Relaxed structures: Li2TiWO6

A uniaxial stress strained Li2TiWO6 along [0001]. Positive strain is tensile. The atoms and the rest of the lattice relaxed, so that the only stress is the imposed one.

Li2TiWO6 (R3), -2.4% uniaxial strain along [0001], relaxed in PBE (VASP):
{"group": "R3", "cell": {"a": 5.141, "c": 13.383}, "sites": [["Li", "3a", 0, 0, 0.2189], ["Li", "3a", 0, 0, 0.7241], ["O", "9b", 0.0018, 0.3822, 0.2692], ["O", "9b", 0.0112, 0.6236, 0.7681], ["Ti", "3a", 0, 0, 0.4982], ["W", "3a", 0, 0, 0.0032]]}

Li2TiWO6 (R3), -1.2% uniaxial strain along [0001], relaxed in PBE (VASP):
{"group": "R3", "cell": {"a": 5.125, "c": 13.548}, "sites": [["Li", "3a", 0, 0, 0.2177], ["Li", "3a", 0, 0, 0.723], ["O", "9b", 0.0018, 0.3818, 0.2699], ["O", "9b", 0.011, 0.6235, 0.7683], ["Ti", "3a", 0, 0, 0.498], ["W", "3a", 0, 0, 0.0032]]}

Li2TiWO6 (R3), +1.2% uniaxial strain along [0001], relaxed in PBE (VASP):
{"group": "R3", "cell": {"a": 5.096, "c": 13.877}, "sites": [["Li", "3a", 0, 0, 0.2787], ["Li", "3a", 0, 0, 0.7846], ["O", "9b", 0.0474, 0.3351, 0.0622], ["O", "9b", 0.0539, 0.7099, 0.5648], ["Ti", "3a", 0, 0, 0.5025], ["W", "3a", 0, 0, 0.9968]]}

Li2TiWO6 (R3), +2.4% uniaxial strain along [0001], relaxed in PBE (VASP):
{"group": "R3", "cell": {"a": 5.084, "c": 14.042}, "sites": [["Li", "3a", 0, 0, 0.2143], ["Li", "3a", 0, 0, 0.7206], ["O", "9b", 0.0017, 0.3801, 0.2717], ["O", "9b", 0.0105, 0.6234, 0.7687], ["Ti", "3a", 0, 0, 0.497], ["W", "3a", 0, 0, 0.0032]]}

Li2TiWO6 (R3), +2.4% uniaxial strain along [0001], other dimensions held, relaxed in PBE (VASP):
{"group": "R3", "cell": {"a": 5.111, "c": 14.042}, "sites": [["Li", "3a", 0, 0, 0.2144], ["Li", "3a", 0, 0, 0.7208], ["O", "9b", 0.001, 0.3819, 0.2718], ["O", "9b", 0.0103, 0.6211, 0.7687], ["Ti", "3a", 0, 0, 0.4967], ["W", "3a", 0, 0, 0.0031]]}
